Tetragonal Rh4InAl3 from first principles

Rh4InAl3 was derived from Rh4GaAl3 (P4/mmm) by replacing Ga by In.

We optimised the atoms and lattice with plane-wave r2SCAN in VASP, keeping the symmetry. For comparison we relaxed it with the machine-learned potential PET-OMAD-S.

Computing times, on virtual CPUs of a shared Intel Xeon server
Method | k-points | One run
r2SCAN (VASP) | 9×9×6 | not given
r2SCAN (GPAW) | 9×9×6 | 2.9 min on 8 CPUs
TASK (VASP) | 9×9×6 | not given
PET-OMAD-S | n/a | under 1 s on 1 CPU
PBEsol+DMFT (w2dynamics) | 10×10×6 | not given
One run is the wall time to compute the 8-atom cell from scratch, at fixed geometry with those k-points, plus any analysis of its bands, orbitals and charges, which differs between methods. DMFT's k-points and times are for primitive cells, which can have fewer atoms, and one run covers its bands and all the iterations of its loop.

The density of states is a broadened average over interpolated bands, and can be 20% or more from the value at the Fermi level itself.

{"space_group": "P4/mmm (No. 123)", "abc_angstrom": [4.268, 4.268, 6.194], "angles": [90, 90, 90], "sites": [["Al", "1b", 0, 0, 0.5], ["Al", "1c", 0.5, 0.5, 0], ["Al", "1d", 0.5, 0.5, 0.5], ["In", "1a", 0, 0, 0], ["Rh", "4i", 0, 0.5, 0.2624]]}

At 0 K, PET-OMAD-S finds no imaginary vibration in a supercell of 64 atoms.

Property | r2SCAN | PET-OMAD-S
Formation energy (eV/atom) | −0.945 | −0.884
Volume per atom (Å³) | 14.10 | 13.93
Bulk modulus (GPa) | n/a | 186
Density of states at E_F (states/eV per atom) | 0.33 | n/a

It has no band gap in r2SCAN, and the states at the Fermi level are mainly Rh d. Dynamical mean-field theory (PBEsol+DMFT in w2dynamics; U = 4.5 eV and J = 0.67 eV on Rh d) describes the paramagnet at 600 K. Such results depend on U and J. The paramagnet is a Fermi liquid. It has a mass enhancement of 1.1 and no large unscreened d moment.